Relaxed structures: ZrTaO4

In ZrTaO4, one Zr atom in 6 was replaced by Ti, V or Nb. All runs used one cell of 36 atoms, in which the atoms and the lattice relaxed.

ZrTaO4 (P-1), relaxed in r2SCAN:
{"group": "P-1", "cell": {"a": 4.84, "b": 5.776, "c": 5.802, "alpha": 65.8, "beta": 89.99, "gamma": 90.0}, "sites": [["O", "2i", 0.1918, 0.1623, 0.6374], ["O", "2i", 0.2116, 0.6358, 0.1676], ["O", "2i", 0.2884, 0.6358, 0.6675], ["O", "2i", 0.308, 0.1624, 0.1374], ["Ta", "1e", 0.5, 0.5, 0], ["Ta", "1g", 0, 0.5, 0.5], ["Zr", "1a", 0, 0, 0], ["Zr", "1f", 0.5, 0, 0.5]]}

ZrTaO4 (P-1), relaxed in PBEsol:
{"group": "P-1", "cell": {"a": 4.833, "b": 5.763, "c": 5.784, "alpha": 65.5, "beta": 89.99, "gamma": 90.0}, "sites": [["O", "2i", 0.193, 0.1622, 0.6378], ["O", "2i", 0.2112, 0.636, 0.1669], ["O", "2i", 0.2888, 0.636, 0.6668], ["O", "2i", 0.3068, 0.1623, 0.1378], ["Ta", "1e", 0.5, 0.5, 0], ["Ta", "1g", 0, 0.5, 0.5], ["Zr", "1a", 0, 0, 0], ["Zr", "1f", 0.5, 0, 0.5]]}

Ti substituting for Zr in ZrTaO4 (P-1), 1 in 6, spin-polarized, relaxed in r2SCAN:
36
Lattice="5.7485 4.7931 0.0269 2.3791 -4.8164 -5.2641 -3.4025 4.809 -5.2775" pbc="T T T"
O 0.679 0.982 -9.69
O 1.864 3.382 -8.771
O 4.832 3.853 -8.631
Ta 0.724 -0.015 -7.897
Zr 3.58 2.389 -7.832
O 2.256 5.762 -7.238
O 2.339 0.88 -7.131
O -0.459 1.373 -7.086
O 5.201 1.37 -6.956
O 0.634 -1.09 -6.215
O 0.712 3.815 -6.12
O 3.624 -1.542 -5.991
O -2.144 3.347 -6.032
O 3.667 3.329 -5.965
Ta -0.575 2.4 -5.4
Zr 2.454 4.889 -5.313
Zr 2.271 -0.103 -5.201
Ta 5.3 2.385 -5.115
O 1.058 1.457 -4.55
O 6.869 1.439 -4.482
O 1.101 6.328 -4.523
O 4.013 0.971 -4.394
O 4.091 5.876 -4.3
O -0.476 3.416 -3.558
O 5.184 3.413 -3.428
O 2.386 3.906 -3.384
O 2.469 -0.977 -3.277
Zr 1.145 2.397 -2.682
Ti 1.19 -2.408 -2.632
Ta 4.064 -0.012 -2.619
Ta 4.001 4.8 -2.617
O -0.107 0.933 -1.883
O 2.861 1.403 -1.744
O 4.046 3.804 -0.825
Zr 0 0 0
Ta 2.874 2.397 0.013

Ti substituting for Zr in ZrTaO4 (P-1), 1 in 6, spin-polarized, relaxed in PBEsol:
36
Lattice="5.7291 4.79 0.0007 2.3983 -4.8174 -5.2361 -3.367 4.8055 -5.2169" pbc="T T T"
O 0.735 0.97 -9.62
O 1.895 3.375 -8.7
O 4.87 3.822 -8.585
Ta 0.767 -0.024 -7.844
Zr 3.609 2.381 -7.771
O 2.298 5.792 -7.213
O 2.365 0.873 -7.073
O -0.442 1.364 -7.07
O 5.227 1.367 -6.916
O 0.665 -1.081 -6.16
O 0.736 3.8 -6.055
O 3.64 -1.539 -5.967
O -2.13 3.356 -5.999
O 3.683 3.34 -5.928
Ta -0.558 2.387 -5.37
Zr 2.457 4.891 -5.31
Zr 2.304 -0.112 -5.142
Ta 5.318 2.391 -5.082
O 1.077 1.438 -4.524
O 6.89 1.422 -4.453
O 1.12 6.317 -4.485
O 4.024 0.979 -4.397
O 4.096 5.859 -4.292
O -0.467 3.411 -3.536
O 5.202 3.414 -3.382
O 2.395 3.905 -3.379
O 2.462 -1.014 -3.239
Zr 1.151 2.397 -2.681
Ti 1.199 -2.409 -2.618
Ta 4.064 -0.014 -2.618
Ta 3.993 4.802 -2.608
O -0.11 0.956 -1.867
O 2.866 1.403 -1.752
O 4.025 3.809 -0.832
Zr 0 0 0
Ta 2.865 2.395 0

V substituting for Zr in ZrTaO4 (P-1), 1 in 6, spin-polarized, relaxed in r2SCAN:
36
Lattice="5.7535 4.8097 0.0357 2.3543 -4.8109 -5.2617 -3.404 4.8142 -5.3016" pbc="T T T"
O 0.655 1.014 -9.673
O 1.845 3.398 -8.76
O 4.787 3.87 -8.61
Ta 0.629 0.015 -7.933
Zr 3.527 2.373 -7.88
O 2.248 5.712 -7.195
O 2.271 0.876 -7.136
O -0.511 1.395 -7.042
O 5.206 1.396 -6.978
O 0.648 -1.033 -6.163
O 0.697 3.835 -6.148
O 3.597 -1.482 -5.995
O -2.137 3.333 -6.025
O 3.639 3.297 -5.979
Ta -0.564 2.431 -5.362
Zr 2.433 4.877 -5.313
Zr 2.271 -0.063 -5.215
Ta 5.268 2.382 -5.166
O 1.065 1.516 -4.548
O 6.84 1.48 -4.503
O 1.107 6.295 -4.533
O 4.006 0.978 -4.38
O 4.056 5.846 -4.364
O -0.502 3.417 -3.549
O 5.215 3.418 -3.485
O 2.433 3.937 -3.392
O 2.456 -0.899 -3.333
V 1.177 -2.405 -2.631
Ta 4.054 -0.001 -2.613
Zr 1.177 2.44 -2.648
Ta 4.075 4.798 -2.595
O -0.083 0.943 -1.918
O 2.859 1.415 -1.767
O 4.049 3.799 -0.855
Zr 0 0 0
Ta 2.877 2.405 0.018

V substituting for Zr in ZrTaO4 (P-1), 1 in 6, spin-polarized, relaxed in PBEsol (doubtful):
36
Lattice="5.7296 4.7971 0.0016 2.3786 -4.8019 -5.2352 -3.3619 4.8053 -5.2404" pbc="T T T"
O 0.719 1.001 -9.619
O 1.897 3.393 -8.717
O 4.839 3.837 -8.59
Ta 0.707 0.002 -7.866
Zr 3.588 2.374 -7.81
O 2.299 5.749 -7.179
O 2.326 0.885 -7.097
O -0.487 1.384 -7.051
O 5.229 1.387 -6.921
O 0.667 -1.045 -6.132
O 0.728 3.811 -6.092
O 3.626 -1.5 -5.969
O -2.127 3.334 -6.016
O 3.67 3.313 -5.942
Ta -0.555 2.409 -5.359
Zr 2.443 4.868 -5.307
Zr 2.303 -0.067 -5.167
Ta 5.301 2.391 -5.115
O 1.077 1.487 -4.532
O 6.873 1.466 -4.458
O 1.12 6.301 -4.505
O 4.019 0.99 -4.382
O 4.079 5.846 -4.342
O -0.482 3.414 -3.553
O 5.234 3.416 -3.423
O 2.42 3.915 -3.377
O 2.447 -0.948 -3.295
Zr 1.159 2.427 -2.664
V 1.189 -2.401 -2.618
Ta 4.054 -0.002 -2.617
Ta 4.04 4.799 -2.608
O -0.092 0.963 -1.884
O 2.849 1.408 -1.757
O 4.027 3.8 -0.855
Zr 0 0 0
Ta 2.865 2.399 0.001

Nb substituting for Zr in ZrTaO4 (P-1), 1 in 6, relaxed in r2SCAN:
36
Lattice="5.7491 4.8109 0.0222 2.4342 -4.8942 -5.2683 -3.4006 4.8297 -5.1926" pbc="T T T"
O 0.762 0.909 -9.652
O 1.893 3.337 -8.69
O 4.909 3.772 -8.596
Ta 0.85 -0.138 -7.872
Zr 3.636 2.401 -7.706
O -0.36 1.276 -7.16
O 2.26 5.767 -7.2
O 2.421 0.826 -7.122
O 5.238 1.35 -6.903
O 0.639 -1.168 -6.208
O 0.73 3.785 -6.086
O 3.678 -1.628 -5.989
O -2.135 3.442 -5.958
O 3.703 3.357 -5.884
Ta -0.616 2.32 -5.48
Zr 2.29 -0.182 -5.211
Zr 2.492 4.928 -5.228
Ta 5.399 2.426 -4.959
O 1.08 1.389 -4.555
O 6.917 1.304 -4.48
O 4.052 0.961 -4.353
O 1.105 6.375 -4.449
O 4.144 5.914 -4.23
O -0.455 3.396 -3.535
O 5.143 3.47 -3.279
O 2.361 3.92 -3.316
O 2.523 -1.021 -3.239
Zr 1.147 2.346 -2.732
Nb 1.217 -2.447 -2.634
Ta 4.092 -0.042 -2.623
Ta 3.933 4.884 -2.567
O -0.126 0.974 -1.843
O 2.889 1.41 -1.749
O 4.021 3.837 -0.786
Zr 0 0 0
Ta 2.875 2.405 0.011

Nb substituting for Zr in ZrTaO4 (P-1), 1 in 6, relaxed in PBEsol:
36
Lattice="5.7415 4.8123 0.0013 2.438 -4.8813 -5.2408 -3.3709 4.8233 -5.1552" pbc="T T T"
O 0.793 0.914 -9.599
O 1.917 3.344 -8.642
O 4.931 3.77 -8.558
Ta 0.867 -0.13 -7.827
Zr 3.653 2.406 -7.679
O 2.291 5.779 -7.173
O 2.436 0.84 -7.08
O -0.363 1.281 -7.131
O 5.254 1.363 -6.869
O 0.658 -1.15 -6.152
O 3.682 -1.608 -5.968
O 0.754 3.781 -6.031
O -2.119 3.428 -5.926
O 3.712 3.363 -5.861
Ta -0.58 2.328 -5.442
Zr 2.318 -0.165 -5.18
Zr 2.491 4.919 -5.215
Ta 5.389 2.426 -4.953
O 6.928 1.326 -4.468
O 1.097 1.391 -4.534
O 4.055 0.973 -4.363
O 1.126 6.362 -4.427
O 4.151 5.904 -4.243
O -0.446 3.391 -3.526
O 5.172 3.473 -3.264
O 2.373 3.914 -3.315
O 2.517 -1.025 -3.222
Zr 1.155 2.348 -2.716
Nb 1.219 -2.441 -2.62
Ta 4.09 -0.034 -2.62
Ta 3.941 4.885 -2.568
O -0.122 0.985 -1.836
O 2.892 1.41 -1.753
O 4.016 3.84 -0.796
Zr 0 0 0
Ta 2.871 2.406 0.001
